Relaxed structures: NiSi

The outermost plane of Si on both faces of a (100) film of NiSi was replaced by Al or Ge. The film has 16 atoms in its cell. They relaxed, at the in-plane lattice that an earlier step gave it.

A (100) film of NiSi, about 10 Å thick, relaxed in PBEsol (VASP):
16
Lattice="3.3714 0 0 0 5.5109 0 0 0 22.439" pbc="T T F"
Si 2.529 4.994 6.616
Ni 2.529 1.699 7.37
Ni 0.843 3.747 7.493
Si 0.843 0.53 8.236
Si 2.529 3.228 9.046
Ni 2.529 1.029 9.899
Ni 0.843 4.522 9.988
Si 0.843 2.294 10.839
Si 2.529 5.05 11.6
Ni 2.529 1.766 12.451
Ni 0.843 3.784 12.54
Si 0.843 0.473 13.393
Si 2.529 3.286 14.203
Ni 2.529 0.991 14.946
Ni 0.843 4.454 15.069
Si 0.843 2.239 15.823

A (100) film of NiSi, about 10 Å thick, with Al for the outermost Si, relaxed in PBEsol (VASP):
16
Lattice="3.3714 0 0 0 5.5109 0 0 0 22.2091" pbc="T T F"
Al 2.529 4.87 6.418
Ni 2.529 1.756 7.244
Ni 0.843 3.643 7.467
Si 0.843 0.547 8.084
Si 2.529 3.264 8.961
Ni 2.529 1.073 9.777
Ni 0.843 4.567 9.864
Si 0.843 2.323 10.739
Si 2.529 5.079 11.47
Ni 2.529 1.811 12.345
Ni 0.843 3.829 12.432
Si 0.843 0.509 13.248
Si 2.529 3.303 14.125
Ni 2.529 0.887 14.742
Ni 0.843 4.511 14.965
Al 0.843 2.115 15.791

A (100) film of NiSi, about 10 Å thick, with Ge for the outermost Si, relaxed in PBEsol (VASP):
16
Lattice="3.3714 0 0 0 5.5109 0 0 0 22.2091" pbc="T T F"
Ge 2.529 4.971 6.301
Ni 2.529 1.718 7.279
Ni 0.843 3.688 7.409
Si 0.843 0.498 8.11
Si 2.529 3.263 8.936
Ni 2.529 1.049 9.774
Ni 0.843 4.543 9.898
Si 0.843 2.314 10.721
Si 2.529 5.07 11.488
Ni 2.529 1.788 12.311
Ni 0.843 3.805 12.435
Si 0.843 0.507 13.273
Si 2.529 3.253 14.099
Ni 2.529 0.933 14.801
Ni 0.843 4.473 14.93
Ge 0.843 2.215 15.908
